Relaxed structures: ZnTlAlO4

In ZnTlAlO4, every Al atom was replaced by Sc, Ga or In. Each began in the structure of ZnTlAlO4, and the atoms and the lattice relaxed within its symmetry.

ZnTlGaO4 (R3m), relaxed in PBE:
{"group": "R3m", "cell": {"a": 3.429, "c": 26.29}, "sites": [["Ga", "3a", 0, 0, 0.2116], ["O", "3a", 0, 0, 0.1363], ["O", "3a", 0, 0, 0.286], ["O", "3a", 0, 0, 0.708], ["O", "3a", 0, 0, 0.8764], ["Tl", "3a", 0, 0, 0.9976], ["Zn", "3a", 0, 0, 0.7842]]}

ZnTlGaO4 (R3m), held on the lattice of ZnTlAlO4, relaxed in PBE:
{"group": "R3m", "cell": {"a": 3.359, "c": 26.22}, "sites": [["Ga", "3a", 0, 0, 0.7884], ["O", "3a", 0, 0, 0.1232], ["O", "3a", 0, 0, 0.2916], ["O", "3a", 0, 0, 0.7143], ["O", "3a", 0, 0, 0.8637], ["Tl", "3a", 0, 0, 0.0024], ["Zn", "3a", 0, 0, 0.2165]]}
